Tetragonal TmCo4B4 from first principles

The starting structure is Materials Project mp-1190291.

Method
VASP relaxed the atoms and the lattice in PBE, with PBE PAW potentials (B, Co, Tm_3), a 520 eV cutoff, Gaussian smearing of 0.1 eV and 5×5×4 k-points along the computed cell's own vectors. The spins are collinear and spin–orbit coupling is left out, so no moment has an orbital part. An atom's moment is the part within a sphere round it, so the atoms' moments needn't add up to the cell's.

Computing times, on virtual CPUs of a shared server
Method | k-points | Work | Runs | Total CPU time
PBE (VASP) | 5×5×4 | 1 cell of 18 atoms, relaxed | 4 | 33 min
A total includes any relaxation, mostly from another method's geometry, and further runs for band edges, spin states, other properties or references, whose cells and meshes can differ.

The 4f electrons of Tm are frozen in the core, as in Tm³⁺, so no computed moment includes theirs. By Hund's rules the free ion has 7 μB, from spin and orbit together, and a crystal's field can lower that. The PBE formation energy is against the pure elements, each relaxed by the same method, and has no fitted corrections. In a test on known compounds, such values lay typically 0.05 eV per atom from measured enthalpies, and over 0.18 in one case of ten. It doesn't show whether the crystal is stable against other compounds.

Structure
The crystal is tetragonal, P42/nmc (No. 137, origin choice 1), with a = 4.986 Å, c = 6.935 Å. These and the sites are of the conventional cell, and the computed one has 18 atoms.

Element | Site | Position | Spin moment in PBE, without the 4f electrons of Tm (μB)
B | 8g | 0.3247, 0, 0.3409 | 0.00
Co | 8g | 0, 0.2462, 0.3635 | 0.00
Tm | 2a | 0, 0, 0 | 0.00

Results
Property | Method and value
Net spin moment of the 18-atom cell, without the 4f electrons of Tm | PBE gives 0.00 μB
Formation energy | PBE gives −0.524 eV/atom
Volume | PBE gives 9.58 Å³ per atom

In PBE the state given has no atom with a moment of 0.1 μB or more, and no gap or one of under 0.1 eV. Its spins started with sizes of 2.5 μB on Co. The crystal was first relaxed from a start with parallel spins, and two other patterns of signs were then tried at that geometry. Both ended with much the same moments as the first. An order that wasn't tried may lie lower. The relaxation kept the symmetry of the atoms and their starting spins. Any distortions of under 0.02 Å were then averaged out.